Orthorhombic SrV6O16 from first principles

The starting structure is that of SrNb6O16 (Amm2), with Nb replaced by V.

VASP relaxed the atoms and the lattice in PBE+U, with PBE PAW potentials (O, V_pv, Sr_sv), a 520 eV cutoff, Gaussian smearing of 0.05 eV, U = 3.25 eV on V d and 6×3×3 k-points along the computed cell's own vectors. r2SCAN was run once at that geometry, with no U, from the same starting spins. The spins are collinear and spin–orbit coupling is left out, so no moment has an orbital part. An atom's moment is the part within a sphere round it, so the atoms' moments needn't add up to the cell's.

Computing times, on virtual CPUs of a shared Intel Xeon server
Method | k-points | Work | Runs | Total CPU time
PBE+U (VASP) | 6×3×3 | 1 cell of 23 atoms, relaxed | 4 | 1.7 h
r2SCAN (VASP) | 6×3×3 | 1 cell of 23 atoms, fixed geometry | 1 | 53 min
A total includes any relaxation, mostly from another method's geometry, and further runs for band edges, spin states, other properties or references, whose cells and meshes can differ.

A machine-learned potential finds that the relaxed structure, once disturbed, distorts and gains about 64 meV per atom or more. The PBE+U formation energy is against the pure elements, each relaxed by the same method but with no U on V. It includes the fitted corrections of Wang et al. (2021) that the Materials Project uses: −0.687 eV for each O and −1.700 eV for each V. In a test on known compounds, such values lay typically 0.05 eV per atom from measured enthalpies, and over 0.18 in one case of ten. It doesn't show whether the crystal is stable against other compounds.

Property | Method and value
Net spin moment of the 23-atom cell | PBE+U gives 0.00 μB, r2SCAN gives 0.00 μB
Formation energy | PBE+U gives −2.338 eV/atom
Volume | PBE+U gives 11.67 Å³ per atom

In PBE+U the state given has no atom with a moment of 0.1 μB or more, and a gap at the computed k-points. Its spins started with sizes of 3 μB on V. The crystal was first relaxed from a start with parallel spins, and two other patterns of signs were then tried at that geometry. Both ended with much the same moments as the first. An order that wasn't tried may lie lower. The relaxation kept the symmetry of the atoms and their starting spins. Any distortions of under 0.02 Å were then averaged out.

The crystal is orthorhombic (Amm2). Its 23-atom cell in JSON:
{"lattice_angstrom": [[3.6366, 0.0, 0.0], [0.0, 5.0599, 7.2903], [0.0, -5.0599, 7.2903]], "species": ["O", "O", "O", "O", "O", "O", "O", "O", "O", "O", "O", "O", "O", "O", "O", "O", "V", "V", "V", "V", "V", "V", "Sr"], "fractional": [[0.0, 0.4796, 0.4796], [0.0, 0.1436, 0.1436], [0.0, 0.4567, 0.1742], [0.0, 0.1742, 0.4567], [0.0, 0.2463, 0.8557], [0.0, 0.8557, 0.2463], [0.0, 0.5605, 0.8224], [0.5, 0.0033, 0.0033], [0.5, 0.784, 0.784], [0.5, 0.273, 0.6344], [0.5, 0.6344, 0.273], [0.5, 0.0076, 0.3707], [0.5, 0.3707, 0.0076], [0.0, 0.0179, 0.7679], [0.0, 0.7679, 0.0179], [0.0, 0.8224, 0.5605], [0.0, 0.9784, 0.3702], [0.0, 0.6006, 0.2523], [0.0, 0.2523, 0.6006], [0.0, 0.809, 0.809], [0.0, 0.0182, 0.0182], [0.0, 0.3702, 0.9784], [0.5, 0.6035, 0.6035]]}

Spin moments in μB, in the same order of atoms:
PBE+U: 0.00 0.00 0.00 0.00 0.00 0.00 0.00 0.00 0.00 0.00 0.00 0.00 0.00 0.00 0.00 0.00 0.00 0.00 0.00 0.00 0.00 0.00 0.00
r2SCAN: 0.00 0.00 0.00 0.00 0.00 0.00 0.00 0.00 0.00 0.00 0.00 0.00 0.00 0.00 0.00 0.00 0.00 0.00 0.00 0.00 0.00 0.00 0.00